Relaxed structures: LiNbS2

The amount of Br in LiNbS2 was varied, by putting it in place of one S atom in cells of 32 and 8 atoms. In each cell the atoms and the lattice relaxed.

Br substituting for S in LiNbS2 (P63/mmc), 6.25% Br, spin-polarized, relaxed in PBE (VASP):
{"group": "P3m1", "cell": {"a": 6.743, "c": 13.077}, "sites": [["Br", "1a", 0, 0, 0.1134], ["Li", "1b", "1/3", "2/3", 0.5038], ["Li", "1b", "1/3", "2/3", 0.9999], ["Li", "3d", 0.3311, 0.1656, 0.5022], ["Li", "3d", 0.3569, 0.1785, 0.9909], ["Nb", "1b", "1/3", "2/3", 0.253], ["Nb", "1b", "1/3", "2/3", 0.7496], ["Nb", "3d", 0.3315, 0.1658, 0.7492], ["Nb", "3d", 0.3413, 0.1706, 0.2552], ["S", "1a", 0, 0, 0.3709], ["S", "1c", "2/3", "1/3", 0.6288], ["S", "1c", "2/3", "1/3", 0.8681], ["S", "3d", 0.0002, 0.5001, 0.3757], ["S", "3d", 0.1667, 0.3333, 0.6286], ["S", "3d", 0.1669, 0.3338, 0.871], ["S", "3d", 0.5007, 0.0014, 0.1315]]}

Br substituting for S in LiNbS2 (P63/mmc), 25% Br, relaxed in PBE (VASP):
8
Lattice="3.3714 0 0 -1.6857 2.9197 0 0 0 13.6742" pbc="T T T"
Br 0 1.946 1.686
Nb 0 0 3.75
S 0 1.946 5.283
Li 0 0 6.91
S 1.686 0.973 8.623
Nb 0 0 10.195
S 1.686 0.973 11.788
Li 0 0 13.299
